Orthorhombic MnFe4Pt3 from first principles

MnFe4Pt3 was derived from MnFe4Ni3 (Pm; itself made from Fe by substitution) by replacing Ni by Pt.

How was it computed?
PBEsol: plane-wave DFT (our DFT code), gave the structure
HSEsol: hybrid DFT (our DFT code), relaxed for itself
MACE-MPA-0: machine-learned potential, relaxed for itself
r2SCAN: meta-GGA DFT (VASP), at the PBEsol geometry

Computing times, on virtual CPUs of a shared AMD EPYC server
Method | k-points | One run
PBEsol (our DFT code) | 15×5×8 | 2 min on 4 CPUs
r2SCAN (VASP) | 15×5×8 | not given
TASK (VASP) | 15×5×8 | not given
HSEsol (our DFT code) | 12×4×7 | 2.6 min on 12 CPUs
HSE06 (our DFT code) | 12×4×7 | 3.2 min on 12 CPUs
MACE-MPA-0 | n/a | under 1 s on 1 CPU
PBEsol+DMFT (w2dynamics) | 14×8×4 | not given
One run is the wall time to compute the 8-atom cell from scratch, at fixed geometry with those k-points, plus any analysis of its bands, orbitals and charges, which differs between methods. DMFT's k-points and times are for primitive cells, which can have fewer atoms, and one run covers its bands and all the iterations of its loop.

The formation energy's elemental references include antiferromagnetic fcc Mn. HSEsol tends to make a metal's bands too wide and its moments too large, so a GGA is often nearer to measurement. HSEsol is HSE06's screened hybrid on PBEsol in place of PBE. The density of states is a broadened average over interpolated bands, and can be 20% or more from the value at the Fermi level itself. Bulk MnFe4Pt3 was computed with parallel spins. At its relaxed geometry under PBEsol, the lower of two antiparallel starts ends about 15 meV per magnetic atom lower, so the moment, gap and stability given are not the ground state's. A review of the runs doubts the volume per atom, spin moment per atom, density of states and formation energy from HSEsol (our DFT code) and HSE06 (our DFT code), as this method may have relaxed the cell to another structure than the given one.

Where are the atoms?
{"space_group": "Pmm2 (No. 25)", "abc_angstrom": [2.66, 8.455, 4.554], "angles": [90, 90, 90], "sites": [["Mn", "1c", 0.5, 0, 0.8224], ["Fe", "1a", 0, 0, 0.3511], ["Fe", "2h", 0.5, 0.2371, 0.5088], ["Fe", "1d", 0.5, 0.5, 0.1517], ["Pt", "2g", 0, 0.2423, 0.0092], ["Pt", "1b", 0, 0.5, 0.6388]]}

What does the calculation predict?
Formation energy (eV/atom): MACE-MPA-0 gives −0.132
Spin moment per atom (μB): HSEsol gives 2.30, r2SCAN gives 2.07
Volume per atom (Å³): MACE-MPA-0 gives 13.77
Bulk modulus (GPa): MACE-MPA-0 gives 173
Density of states at E_F (states/eV per atom): HSEsol gives 0.26, r2SCAN gives 0.70

Dynamical mean-field theory (PBEsol+DMFT in w2dynamics; U = 6.6 eV and J = 0.82 eV on Fe d; U = 6 eV and J = 0.76 eV on Mn d) describes the paramagnet at 600 K. Such results depend on U and J. The paramagnet is a bad metal, in which d electrons of Mn and Fe scatter too strongly to form quasiparticles, so it has no mass enhancement. It has unscreened d moments of up to 2.7 μB.

What is known of its stability?
At 0 K, MACE-MPA-0 finds no imaginary vibration in a supercell of 64 atoms.